Monoclinic Sr2MnFe2O6 from first principles

The starting structure is that of Sr2MgB2O6 (C2/m), with B replaced by Fe, and Mg replaced by Mn.

VASP relaxed the atoms and the lattice in PBE+U, with PBE PAW potentials (O, Mn_pv, Fe_pv, Sr_sv), a 520 eV cutoff, Gaussian smearing of 0.05 eV, U = 3.9 eV on Mn d, U = 5.3 eV on Fe d and 5×5×4 k-points along the computed cell's own vectors. r2SCAN was run once at that geometry, with no U, from the same starting spins. The spins are collinear and spin–orbit coupling is left out, so no moment has an orbital part. An atom's moment is the part within a sphere round it, so the atoms' moments needn't add up to the cell's. In a test, such moments on V to Ni lay typically 0.2 to 0.4 μB from measured ordered moments. In a test, a search of spin orders like the one below ended with antiparallel spins for three in four known antiferromagnets, and with parallel ones for seven in eight ferromagnets.

Computing times, on virtual CPUs of a shared server
Method | k-points | Work | Runs | Total CPU time
PBE+U (VASP) | 5×5×4 | 1 cell of 11 atoms, relaxed | 7 | 7.6 h
r2SCAN (VASP) | 5×5×4 | 1 cell of 11 atoms, fixed geometry | 1 | 25 min
A total includes any relaxation, mostly from another method's geometry, and further runs for band edges, spin states, other properties or references, whose cells and meshes can differ.

A machine-learned potential finds that the relaxed structure, once disturbed, distorts and gains about 74 meV per atom or more. The PBE+U formation energy is against the pure elements, each relaxed by the same method but with no U on Mn or Fe. It includes the fitted corrections of Wang et al. (2021) that the Materials Project uses: −0.687 eV for each O, −1.668 eV for each Mn and −2.256 eV for each Fe. In a test on known compounds, such values lay typically 0.05 eV per atom from measured enthalpies, and over 0.18 in one case of ten. It doesn't show whether the crystal is stable against other compounds.

Net spin moment of the 11-atom cell: PBE+U gives 13.00 μB, r2SCAN gives 13.00 μB
Formation energy: PBE+U gives −2.135 eV/atom
Volume: PBE+U gives 14.21 Å³ per atom

In PBE+U the state given has parallel spins, and a gap at the computed k-points. Its spins started with sizes of 5 μB on Mn and 5 μB on Fe. The crystal was first relaxed from a start with parallel spins, and two other patterns of signs were then tried at that geometry. The first state is the one given. The nearest other had antiparallel spins that cancel, and lay 4 meV per atom of Fe or Mn above it. So small a difference leaves the true order open. The relaxation kept the symmetry of the atoms and their starting spins. Any distortions of under 0.02 Å were then averaged out.

The crystal is monoclinic, C2/m (No. 12), with a = 9.725 Å, b = 5.925 Å, c = 6.201 Å, β = 118.9°. These and the sites are of the conventional cell, and the computed one has 11 atoms.

Element | Site | Position | Spin moment in PBE+U (μB) | Spin moment in r2SCAN (μB)
O | 4i | 0.2788, 0, 0.4100 | 0.09 | 0.16
O | 8j | 0.4440, 0.2447, 0.2068 | 0.15 | 0.22
Mn | 2d | 0, 1/2, 1/2 | 4.01 | 3.91
Fe | 4i | 0.0613, 0, 0.2360 | 3.89 | 3.68
Sr | 4i | 0.7106, 0, 0.1645 | 0.01 | 0.01